Relaxed structures: HfTaNbC3

In HfTaNbC3, one C atom in 24 (site 5 of 6) was replaced by B or Si. All runs used one cell of 48 atoms, in which the atoms and the lattice relaxed.

HfTaNbC3 (P3m1), relaxed in r2SCAN:
{"group": "P3m1", "cell": {"a": 3.154, "c": 16.098}, "sites": [["C", "1b", "1/3", "2/3", 0.0021], ["C", "1b", "1/3", "2/3", 0.1644], ["C", "1b", "1/3", "2/3", 0.3383], ["C", "1b", "1/3", "2/3", 0.5023], ["C", "1b", "1/3", "2/3", 0.6653], ["C", "1b", "1/3", "2/3", 0.8278], ["Hf", "1c", "2/3", "1/3", 0.2501], ["Hf", "1c", "2/3", "1/3", 0.9165], ["Nb", "1a", 0, 0, 0.0834], ["Nb", "1a", 0, 0, 0.4173], ["Ta", "1a", 0, 0, 0.749], ["Ta", "1c", "2/3", "1/3", 0.5837]]}

HfTaNbC3 (P3m1), relaxed in PBEsol:
{"group": "P3m1", "cell": {"a": 3.143, "c": 15.905}, "sites": [["C", "1c", "2/3", "1/3", 0.0027], ["C", "1c", "2/3", "1/3", 0.164], ["C", "1c", "2/3", "1/3", 0.3383], ["C", "1c", "2/3", "1/3", 0.5017], ["C", "1c", "2/3", "1/3", 0.6654], ["C", "1c", "2/3", "1/3", 0.828], ["Hf", "1b", "1/3", "2/3", 0.2502], ["Hf", "1b", "1/3", "2/3", 0.9165], ["Nb", "1a", 0, 0, 0.0835], ["Nb", "1a", 0, 0, 0.4172], ["Ta", "1a", 0, 0, 0.749], ["Ta", "1b", "1/3", "2/3", 0.5835]]}

HfTaNbC3 (P3m1), relaxed in HSE06:
{"group": "P3m1", "cell": {"a": 3.143, "c": 16.06}, "sites": [["C", "1b", "1/3", "2/3", 0.0029], ["C", "1b", "1/3", "2/3", 0.164], ["C", "1b", "1/3", "2/3", 0.3389], ["C", "1b", "1/3", "2/3", 0.5018], ["C", "1b", "1/3", "2/3", 0.6649], ["C", "1b", "1/3", "2/3", 0.8275], ["Hf", "1c", "2/3", "1/3", 0.25], ["Hf", "1c", "2/3", "1/3", 0.9169], ["Nb", "1a", 0, 0, 0.0837], ["Nb", "1a", 0, 0, 0.4173], ["Ta", "1a", 0, 0, 0.7486], ["Ta", "1c", "2/3", "1/3", 0.5833]]}

HfTaNbC3 (P3m1), relaxed in HSEsol:
{"group": "P3m1", "cell": {"a": 3.127, "c": 15.958}, "sites": [["C", "1c", "2/3", "1/3", 0.0028], ["C", "1c", "2/3", "1/3", 0.164], ["C", "1c", "2/3", "1/3", 0.3387], ["C", "1c", "2/3", "1/3", 0.5017], ["C", "1c", "2/3", "1/3", 0.6651], ["C", "1c", "2/3", "1/3", 0.8277], ["Hf", "1b", "1/3", "2/3", 0.25], ["Hf", "1b", "1/3", "2/3", 0.9168], ["Nb", "1a", 0, 0, 0.0836], ["Nb", "1a", 0, 0, 0.4172], ["Ta", "1a", 0, 0, 0.7488], ["Ta", "1b", "1/3", "2/3", 0.5834]]}

B substituting for C (site 5 of 6) in HfTaNbC3 (P3m1), 1 in 24, relaxed in r2SCAN (doubtful: the result may have an error that comes from the set-up or the analysis):
{"group": "P3m1", "cell": {"a": 6.339, "c": 16.008}, "sites": [["B", "1a", 0, 0, 0.6517], ["C", "1a", 0, 0, 0.1739], ["C", "1a", 0, 0, 0.336], ["C", "1a", 0, 0, 0.5061], ["C", "1a", 0, 0, 0.8308], ["C", "1a", 0, 0, 0.9972], ["C", "3d", 0.0002, 0.5001, 0.6625], ["C", "3d", 0.0005, 0.5003, 0.1723], ["C", "3d", 0.0014, 0.5007, 0.3353], ["C", "3d", 0.0037, 0.5019, 0.4966], ["C", "3d", 0.5002, 0.0004, 0.9978], ["C", "3d", 0.5004, 0.0008, 0.8363], ["Hf", "1c", "2/3", "1/3", 0.0829], ["Hf", "1c", "2/3", "1/3", 0.7506], ["Hf", "3d", 0.167, 0.3339, 0.0835], ["Hf", "3d", 0.169, 0.338, 0.7505], ["Nb", "1b", "1/3", "2/3", 0.5833], ["Nb", "1b", "1/3", "2/3", 0.9162], ["Nb", "3d", 0.3326, 0.1663, 0.9164], ["Nb", "3d", 0.3516, 0.1758, 0.5822], ["Ta", "1b", "1/3", "2/3", 0.2521], ["Ta", "1c", "2/3", "1/3", 0.4145], ["Ta", "3d", 0.1652, 0.3303, 0.4169], ["Ta", "3d", 0.3371, 0.1686, 0.2513]]}

B substituting for C (site 5 of 6) in HfTaNbC3 (P3m1), 1 in 24, relaxed in PBEsol (doubtful: the result may have an error that comes from the set-up or the analysis):
{"group": "P3m1", "cell": {"a": 6.314, "c": 15.83}, "sites": [["B", "1a", 0, 0, 0.6539], ["C", "1a", 0, 0, 0.1731], ["C", "1a", 0, 0, 0.3353], ["C", "1a", 0, 0, 0.5058], ["C", "1a", 0, 0, 0.8321], ["C", "1a", 0, 0, 0.9968], ["C", "3d", 0.0002, 0.5001, 0.6622], ["C", "3d", 0.0004, 0.5002, 0.1721], ["C", "3d", 0.0012, 0.5006, 0.3352], ["C", "3d", 0.0029, 0.5015, 0.4969], ["C", "3d", 0.5001, 0.0002, 0.9973], ["C", "3d", 0.5003, 0.0006, 0.8367], ["Hf", "1c", "2/3", "1/3", 0.0832], ["Hf", "1c", "2/3", "1/3", 0.7501], ["Hf", "3d", 0.1668, 0.3337, 0.0835], ["Hf", "3d", 0.1689, 0.3378, 0.7504], ["Nb", "1b", "1/3", "2/3", 0.5828], ["Nb", "1b", "1/3", "2/3", 0.9165], ["Nb", "3d", 0.3326, 0.1663, 0.9165], ["Nb", "3d", 0.349, 0.1745, 0.5817], ["Ta", "1b", "1/3", "2/3", 0.2519], ["Ta", "1c", "2/3", "1/3", 0.4154], ["Ta", "3d", 0.1649, 0.3297, 0.4174], ["Ta", "3d", 0.3359, 0.1679, 0.2511]]}

B substituting for C (site 5 of 6) in HfTaNbC3 (P3m1), 1 in 24, relaxed in HSE06 (doubtful: the result may have an error that comes from the set-up or the analysis):
{"group": "P3m1", "cell": {"a": 6.335, "c": 15.907}, "sites": [["B", "1a", 0, 0, 0.6364], ["C", "1a", 0, 0, 0.1761], ["C", "1a", 0, 0, 0.3412], ["C", "1a", 0, 0, 0.5201], ["C", "1a", 0, 0, 0.8292], ["C", "1a", 0, 0, 0.9962], ["C", "3d", 0.0007, 0.5003, 0.8365], ["C", "3d", 0.0025, 0.5013, 0.4969], ["C", "3d", 0.0036, 0.5018, 0.336], ["C", "3d", 0.5, 0.0001, 0.1728], ["C", "3d", 0.5003, 0.0006, 0.6626], ["C", "3d", 0.5004, 0.0008, 0.9969], ["Hf", "1c", "2/3", "1/3", 0.0824], ["Hf", "1c", "2/3", "1/3", 0.7518], ["Hf", "3d", 0.1671, 0.3342, 0.0824], ["Hf", "3d", 0.1683, 0.3367, 0.75], ["Nb", "1b", "1/3", "2/3", 0.5828], ["Nb", "1b", "1/3", "2/3", 0.9149], ["Nb", "3d", 0.3326, 0.1663, 0.9157], ["Nb", "3d", 0.3619, 0.1809, 0.5815], ["Ta", "1b", "1/3", "2/3", 0.2528], ["Ta", "1c", "2/3", "1/3", 0.4135], ["Ta", "3d", 0.1665, 0.3329, 0.417], ["Ta", "3d", 0.3377, 0.1688, 0.2527]]}

B substituting for C (site 5 of 6) in HfTaNbC3 (P3m1), 1 in 24, relaxed in HSEsol (doubtful: the result may have an error that comes from the set-up or the analysis):
{"group": "P3m1", "cell": {"a": 6.304, "c": 15.805}, "sites": [["B", "1a", 0, 0, 0.637], ["C", "1a", 0, 0, 0.1758], ["C", "1a", 0, 0, 0.3405], ["C", "1a", 0, 0, 0.5195], ["C", "1a", 0, 0, 0.8294], ["C", "1a", 0, 0, 0.9963], ["C", "3d", 0.0008, 0.5004, 0.8365], ["C", "3d", 0.0024, 0.5012, 0.4969], ["C", "3d", 0.0037, 0.5018, 0.336], ["C", "3d", 0.5, 0.0001, 0.1726], ["C", "3d", 0.5002, 0.0005, 0.6628], ["C", "3d", 0.5004, 0.0008, 0.9969], ["Hf", "1c", "2/3", "1/3", 0.0826], ["Hf", "1c", "2/3", "1/3", 0.7517], ["Hf", "3d", 0.1671, 0.3342, 0.0825], ["Hf", "3d", 0.1683, 0.3365, 0.7501], ["Nb", "1b", "1/3", "2/3", 0.5828], ["Nb", "1b", "1/3", "2/3", 0.9151], ["Nb", "3d", 0.3325, 0.1663, 0.9158], ["Nb", "3d", 0.3617, 0.1809, 0.5815], ["Ta", "1b", "1/3", "2/3", 0.2526], ["Ta", "1c", "2/3", "1/3", 0.4135], ["Ta", "3d", 0.1662, 0.3323, 0.417], ["Ta", "3d", 0.3376, 0.1688, 0.2525]]}

Si substituting for C (site 5 of 6) in HfTaNbC3 (P3m1), 1 in 24, relaxed in r2SCAN (doubtful: the result may have an error that comes from the set-up or the analysis):
{"group": "P3m1", "cell": {"a": 6.379, "c": 16.065}, "sites": [["C", "1a", 0, 0, 0.1745], ["C", "1a", 0, 0, 0.3364], ["C", "1a", 0, 0, 0.5104], ["C", "1a", 0, 0, 0.8307], ["C", "1a", 0, 0, 0.9972], ["C", "3d", 0.0002, 0.5001, 0.1723], ["C", "3d", 0.0002, 0.5001, 0.9992], ["C", "3d", 0.0032, 0.5016, 0.3344], ["C", "3d", 0.0063, 0.5032, 0.4937], ["C", "3d", 0.5001, 0.0002, 0.6623], ["C", "3d", 0.5014, 0.0029, 0.8388], ["Hf", "1c", "2/3", "1/3", 0.0828], ["Hf", "1c", "2/3", "1/3", 0.7503], ["Hf", "3d", 0.1664, 0.3328, 0.084], ["Hf", "3d", 0.174, 0.348, 0.7567], ["Nb", "1b", "1/3", "2/3", 0.5855], ["Nb", "1b", "1/3", "2/3", 0.9199], ["Nb", "3d", 0.3337, 0.1669, 0.9183], ["Nb", "3d", 0.3717, 0.1858, 0.5752], ["Si", "1a", 0, 0, 0.6485], ["Ta", "1b", "1/3", "2/3", 0.2523], ["Ta", "1c", "2/3", "1/3", 0.4081], ["Ta", "3d", 0.1647, 0.3294, 0.4156], ["Ta", "3d", 0.3379, 0.169, 0.2506]]}

Si substituting for C (site 5 of 6) in HfTaNbC3 (P3m1), 1 in 24, relaxed in PBEsol (doubtful: the result may have an error that comes from the set-up or the analysis):
{"group": "P3m1", "cell": {"a": 6.353, "c": 15.889}, "sites": [["C", "1a", 0, 0, 0.1738], ["C", "1a", 0, 0, 0.3351], ["C", "1a", 0, 0, 0.5102], ["C", "1a", 0, 0, 0.8318], ["C", "1a", 0, 0, 0.9969], ["C", "3d", 0.0001, 0.5, 0.9988], ["C", "3d", 0.0004, 0.5002, 0.1721], ["C", "3d", 0.0033, 0.5016, 0.3341], ["C", "3d", 0.0057, 0.5029, 0.4934], ["C", "3d", 0.5001, 0.0002, 0.6622], ["C", "3d", 0.5014, 0.0029, 0.8398], ["Hf", "1c", "2/3", "1/3", 0.0831], ["Hf", "1c", "2/3", "1/3", 0.7502], ["Hf", "3d", 0.1664, 0.3327, 0.0843], ["Hf", "3d", 0.1744, 0.3488, 0.7569], ["Nb", "1b", "1/3", "2/3", 0.5843], ["Nb", "1b", "1/3", "2/3", 0.9202], ["Nb", "3d", 0.3331, 0.1665, 0.9186], ["Nb", "3d", 0.3703, 0.1852, 0.5749], ["Si", "1a", 0, 0, 0.6503], ["Ta", "1b", "1/3", "2/3", 0.2521], ["Ta", "1c", "2/3", "1/3", 0.409], ["Ta", "3d", 0.164, 0.328, 0.4155], ["Ta", "3d", 0.3372, 0.1686, 0.2505]]}

Si substituting for C (site 5 of 6) in HfTaNbC3 (P3m1), 1 in 24, relaxed in HSE06 (doubtful: the result may have an error that comes from the set-up or the analysis):
{"group": "P3m1", "cell": {"a": 6.361, "c": 16.01}, "sites": [["C", "1a", 0, 0, 0.1752], ["C", "1a", 0, 0, 0.3378], ["C", "1a", 0, 0, 0.5129], ["C", "1a", 0, 0, 0.8301], ["C", "1a", 0, 0, 0.996], ["C", "3d", 0.0001, 0.5001, 0.1726], ["C", "3d", 0.0002, 0.5001, 0.9983], ["C", "3d", 0.0036, 0.5018, 0.3351], ["C", "3d", 0.0054, 0.5027, 0.4943], ["C", "3d", 0.5, 0.0001, 0.662], ["C", "3d", 0.5013, 0.0025, 0.8391], ["Hf", "1c", "2/3", "1/3", 0.0818], ["Hf", "1c", "2/3", "1/3", 0.7505], ["Hf", "3d", 0.1664, 0.3328, 0.0831], ["Hf", "3d", 0.174, 0.3481, 0.7566], ["Nb", "1b", "1/3", "2/3", 0.5851], ["Nb", "1b", "1/3", "2/3", 0.9192], ["Nb", "3d", 0.3339, 0.1669, 0.9176], ["Nb", "3d", 0.373, 0.1865, 0.5751], ["Si", "1a", 0, 0, 0.647], ["Ta", "1b", "1/3", "2/3", 0.2527], ["Ta", "1c", "2/3", "1/3", 0.4085], ["Ta", "3d", 0.1651, 0.3301, 0.416], ["Ta", "3d", 0.339, 0.1695, 0.2513]]}

Si substituting for C (site 5 of 6) in HfTaNbC3 (P3m1), 1 in 24, relaxed in HSEsol (doubtful: the result may have an error that comes from the set-up or the analysis):
{"group": "P3m1", "cell": {"a": 6.33, "c": 15.906}, "sites": [["C", "1a", 0, 0, 0.175], ["C", "1a", 0, 0, 0.3371], ["C", "1a", 0, 0, 0.5128], ["C", "1a", 0, 0, 0.8301], ["C", "1a", 0, 0, 0.9961], ["C", "3d", 0.0001, 0.5001, 0.9983], ["C", "3d", 0.0002, 0.5001, 0.1724], ["C", "3d", 0.0038, 0.5019, 0.335], ["C", "3d", 0.0054, 0.5027, 0.4942], ["C", "3d", 0.5001, 0.0001, 0.6621], ["C", "3d", 0.5013, 0.0025, 0.8393], ["Hf", "1c", "2/3", "1/3", 0.0819], ["Hf", "1c", "2/3", "1/3", 0.7507], ["Hf", "3d", 0.1664, 0.3329, 0.0832], ["Hf", "3d", 0.1742, 0.3485, 0.7566], ["Nb", "1b", "1/3", "2/3", 0.5847], ["Nb", "1b", "1/3", "2/3", 0.9193], ["Nb", "3d", 0.3336, 0.1668, 0.9178], ["Nb", "3d", 0.3726, 0.1863, 0.5752], ["Si", "1a", 0, 0, 0.6477], ["Ta", "1b", "1/3", "2/3", 0.2525], ["Ta", "1c", "2/3", "1/3", 0.4087], ["Ta", "3d", 0.1647, 0.3295, 0.4158], ["Ta", "3d", 0.3392, 0.1696, 0.2512]]}
